Monoclinic PtGeS2Se from first principles

The starting structure is a calculated one from the Open Quantum Materials Database.

Structure relaxed by rVV10 in our DFT code. Also run on that structure: the hybrid HSE06 (our DFT code). Relaxed separately: r2SCAN+rVV10 (our DFT code).

Computing times, on virtual CPUs of a shared AMD EPYC server
Method | k-points | One run
rVV10 (our DFT code) | 10×10×4 | 2 min on 1 CPU
r2SCAN+rVV10 (our DFT code) | 10×10×4 | 91 s on 2 CPUs
TASK (VASP) | 10×10×4 | not given
HSE06 (our DFT code) | 10×10×4 | 52 s on 16 CPUs
DD-RSH-CAM (our DFT code) | 5×5×2 | 1.7 min on 2 CPUs
One run is the wall time to compute the 10-atom cell from scratch, at fixed geometry with those k-points, plus any analysis of its bands, orbitals and charges, which differs between methods. One run of DD-RSH-CAM (our DFT code) leaves out the run for its permittivity.

Spin-orbit coupling is left out of the properties listed below, though the crystal holds Pt. The formation energy's elemental references include the S8 molecule. The geometry comes from the rVV10 functional, which tends to make lattice constants too large, by up to about 3%.

Property | Method and value
Band gap (eV) | rVV10 gives 0.64, HSE06 gives 1.58, r2SCAN+rVV10 gives 1.14
Formation energy (eV/atom) | rVV10 gives −0.388, r2SCAN+rVV10 gives −0.447
Volume per atom (Å³) | rVV10 gives 23.35, r2SCAN+rVV10 gives 22.62
Bulk modulus (GPa) | r2SCAN+rVV10 gives 30
Harmonic-mean electron mass (m_e) | rVV10 gives 0.411, HSE06 gives 0.402, r2SCAN+rVV10 gives 0.404

In rVV10 the gap is direct; the valence edge is mainly S p and Pt d; the conduction edge is mainly S p and Ge s.

At 0 K, rVV10 finds no imaginary vibration at the zone centre.

The crystal is monoclinic (C2/m). Its primitive cell in extended XYZ format, in Å:
10
Lattice="0 -3.5928 0 -7.3418 1.7964 0.1469 2.9677 0 -8.9124" pbc="T T T"
S -5.366 -1.796 -0.117
S 0.992 0 -8.648
S -0.597 -1.796 -5.844
S -3.777 0 -2.922
Ge 1.221 -1.796 -7.245
Ge -5.595 0 -1.521
Se -0.513 -1.796 -2.621
Se -3.861 0 -6.144
Pt -4.016 -1.796 -4.445
Pt -0.358 0 -4.32